Relaxed structures: Ga8P5As3

Biaxial strain was applied to Ga8P5As3 in the (100) plane. Positive strain is tensile. Indices refer to the conventional cell of the ordered crystal (Pm). On the hexagonal axes of the simpler crystal in which P and As aren't told apart, (100) is of the type {10-10}. The atoms and the rest of the lattice relaxed, so that the only stress is the imposed one.

Ga8P5As3 (Pm), relaxed in PBE (VASP):
{"group": "Pm", "cell": {"a": 6.83, "b": 3.944, "c": 12.99, "beta": 90.01}, "sites": [["As", "1a", 0.8351, 0, 0.3115], ["As", "1a", 0.8355, 0, 0.8163], ["As", "1b", 0.6644, 0.5, 0.5639], ["Ga", "1a", 0.1739, 0, 0.7479], ["Ga", "1a", 0.1744, 0, 0.2465], ["Ga", "1a", 0.8339, 0, 0.007], ["Ga", "1a", 0.8414, 0, 0.502], ["Ga", "1b", 0.3269, 0.5, 0.4962], ["Ga", "1b", 0.3324, 0.5, 0.9988], ["Ga", "1b", 0.6582, 0.5, 0.248], ["Ga", "1b", 0.6589, 0.5, 0.7539], ["P", "1a", 0.1698, 0, 0.0621], ["P", "1a", 0.1702, 0, 0.562], ["P", "1b", 0.3308, 0.5, 0.8133], ["P", "1b", 0.331, 0.5, 0.3111], ["P", "1b", 0.6632, 0.5, 0.0636]]}

Ga8P5As3 (Pm), +0.5% biaxial strain in the (100) plane, relaxed in PBE (VASP):
{"group": "Pm", "cell": {"a": 6.813, "b": 3.963, "c": 13.055, "beta": 90.01}, "sites": [["As", "1a", 0.8341, 0, 0.3116], ["As", "1a", 0.8347, 0, 0.8164], ["As", "1b", 0.6653, 0.5, 0.564], ["Ga", "1a", 0.1738, 0, 0.7478], ["Ga", "1a", 0.1742, 0, 0.2464], ["Ga", "1a", 0.8341, 0, 0.0069], ["Ga", "1a", 0.8414, 0, 0.502], ["Ga", "1b", 0.327, 0.5, 0.4961], ["Ga", "1b", 0.3325, 0.5, 0.9987], ["Ga", "1b", 0.6582, 0.5, 0.2478], ["Ga", "1b", 0.6589, 0.5, 0.7538], ["P", "1a", 0.1706, 0, 0.0622], ["P", "1a", 0.171, 0, 0.5621], ["P", "1b", 0.3299, 0.5, 0.8133], ["P", "1b", 0.3303, 0.5, 0.3111], ["P", "1b", 0.664, 0.5, 0.0637]]}

Ga8P5As3 (Pm), +1% biaxial strain in the (100) plane, relaxed in PBE (VASP):
{"group": "Pm", "cell": {"a": 6.796, "b": 3.983, "c": 13.12, "beta": 90.01}, "sites": [["As", "1a", 0.8332, 0, 0.3118], ["As", "1a", 0.8338, 0, 0.8165], ["As", "1b", 0.6662, 0.5, 0.5642], ["Ga", "1a", 0.1736, 0, 0.7477], ["Ga", "1a", 0.174, 0, 0.2464], ["Ga", "1a", 0.8342, 0, 0.0068], ["Ga", "1a", 0.8414, 0, 0.5019], ["Ga", "1b", 0.3272, 0.5, 0.496], ["Ga", "1b", 0.3327, 0.5, 0.9986], ["Ga", "1b", 0.6581, 0.5, 0.2477], ["Ga", "1b", 0.6588, 0.5, 0.7537], ["P", "1a", 0.1714, 0, 0.0624], ["P", "1a", 0.1719, 0, 0.5621], ["P", "1b", 0.3291, 0.5, 0.8134], ["P", "1b", 0.3295, 0.5, 0.3112], ["P", "1b", 0.6648, 0.5, 0.0638]]}

Ga8P5As3 (Pm), +1.5% biaxial strain in the (100) plane, relaxed in PBE (VASP):
{"group": "Pm", "cell": {"a": 6.78, "b": 4.003, "c": 13.185, "beta": 90.01}, "sites": [["As", "1a", 0.8323, 0, 0.3119], ["As", "1a", 0.8329, 0, 0.8166], ["As", "1b", 0.6671, 0.5, 0.5643], ["Ga", "1a", 0.1734, 0, 0.7476], ["Ga", "1a", 0.1739, 0, 0.2463], ["Ga", "1a", 0.8344, 0, 0.0067], ["Ga", "1a", 0.8415, 0, 0.5018], ["Ga", "1b", 0.3274, 0.5, 0.4959], ["Ga", "1b", 0.3328, 0.5, 0.9985], ["Ga", "1b", 0.6581, 0.5, 0.2475], ["Ga", "1b", 0.6588, 0.5, 0.7536], ["P", "1a", 0.1722, 0, 0.0625], ["P", "1a", 0.1727, 0, 0.5622], ["P", "1b", 0.3283, 0.5, 0.8135], ["P", "1b", 0.3287, 0.5, 0.3112], ["P", "1b", 0.6656, 0.5, 0.0639]]}

Ga8P5As3 (Pm), +1.5% biaxial strain in the (100) plane, other dimensions held, relaxed in PBE (VASP):
{"group": "Pm", "cell": {"a": 6.83, "b": 4.003, "c": 13.185, "beta": 90.01}, "sites": [["As", "1a", 0.8332, 0, 0.3117], ["As", "1a", 0.8337, 0, 0.8164], ["As", "1b", 0.6662, 0.5, 0.5642], ["Ga", "1a", 0.1736, 0, 0.7478], ["Ga", "1a", 0.174, 0, 0.2464], ["Ga", "1a", 0.8342, 0, 0.0067], ["Ga", "1a", 0.8413, 0, 0.5019], ["Ga", "1b", 0.3273, 0.5, 0.4961], ["Ga", "1b", 0.3327, 0.5, 0.9987], ["Ga", "1b", 0.6582, 0.5, 0.2477], ["Ga", "1b", 0.6589, 0.5, 0.7537], ["P", "1a", 0.1713, 0, 0.0624], ["P", "1a", 0.1716, 0, 0.5621], ["P", "1b", 0.3293, 0.5, 0.8134], ["P", "1b", 0.3297, 0.5, 0.3111], ["P", "1b", 0.6648, 0.5, 0.0638]]}
